Cubic CdCu3O4 from first principles

CdCu3O4 was derived from CaCu3O4 (Pm-3n) by replacing Ca by Cd.

Structure relaxed by r2SCAN in the program VASP. Also run on that structure: BEEF-vdW (VASP). Relaxed separately: PBEsol (VASP) and the machine-learned potential SevenNet-l3i5.

Computing times, on virtual CPUs of a shared Intel Xeon server
Method | k-points | One run
r2SCAN (VASP) | 6×6×6 | not given
PBEsol (VASP) | 6×6×6 | not given
BEEF-vdW (VASP) | 6×6×6 | not given
SevenNet-l3i5 | n/a | 1.1 s on 1 CPU
PBEsol+DMFT (w2dynamics) | 8×8×8 | 11 min on 8 CPUs
One run is the wall time to compute the 16-atom cell from scratch, at fixed geometry with those k-points, plus any analysis of its bands, orbitals and charges, which differs between methods. DMFT's k-points and times are for primitive cells, which can have fewer atoms, and one run covers its bands and all the iterations of its loop.

Optical values are for the mean permittivity over polarisations, from direct transitions, broadened by 0.1 eV or more, and lack excitons, local fields and phonons. They have a k-mesh of their own (12×12×12), which can leave them a few per cent off. Free electrons have Gaussian fillings of 0.2 eV here, and an assumed damping of 0.1 eV. In tests on known metals, the reflectance of orange or red light was typically 5 points off, but up to 30 in coloured ones such as copper and gold. In tests on known crystals, the index and extinction at 193 nm were typically 0.1 off, and at times 0.6. BEEF-vdW is a GGA with nonlocal correlation for dispersion forces, fitted with surface chemistry in mind.

Property | Method and value
Formation energy (eV/atom) | r2SCAN gives −0.835, PBEsol gives −0.718, SevenNet-l3i5 gives −0.654
Volume per atom (Å³) | r2SCAN gives 10.67, PBEsol gives 10.56, SevenNet-l3i5 gives 10.98
Reflectance at 589 nm (%) | r2SCAN gives 25.1, PBEsol gives 23.7, BEEF-vdW gives 24.2
Refractive index at 589 nm | r2SCAN gives 1.77, PBEsol gives 1.70, BEEF-vdW gives 1.70
Extinction coefficient at 193 nm | r2SCAN gives 1.46, PBEsol gives 1.30, BEEF-vdW gives 1.27
Bulk modulus (GPa) | SevenNet-l3i5 gives 161

It has no band gap in r2SCAN, and the states at the Fermi level are mainly Cu d and O p. The hybrid HSE06 in the program VASP has no result, as it failed a test of convergence. Dynamical mean-field theory (PBEsol+DMFT in w2dynamics; U = 9.4 eV and J = 0.98 eV on Cu d; a static U of 8 eV on O p) describes the paramagnet at 600 K. Such results depend on U and J, and a gap is typically 0.6 eV off. The paramagnet is an insulator, whose states are 50% Cu d just below the gap and 78% just above. It has a gap of about 2.2 eV and unscreened d moments of up to 0.8 μB.

At 0 K, SevenNet-l3i5 finds no imaginary vibration at the zone centre.

The crystal is cubic (Pm-3n). Its primitive cell in POSCAR format:
CdCu3O4
1.0
5.548 0 0
0 5.548 0
0 0 5.548
O Cd Cu
8 2 6
Direct
0.25 0.25 0.25
0.75 0.75 0.75
0.25 0.75 0.75
0.75 0.25 0.25
0.75 0.75 0.25
0.25 0.25 0.75
0.75 0.25 0.75
0.25 0.75 0.25
0 0 0
0.5 0.5 0.5
0.25 0 0.5
0.75 0 0.5
0.5 0.75 0
0.5 0.25 0
0 0.5 0.75
0 0.5 0.25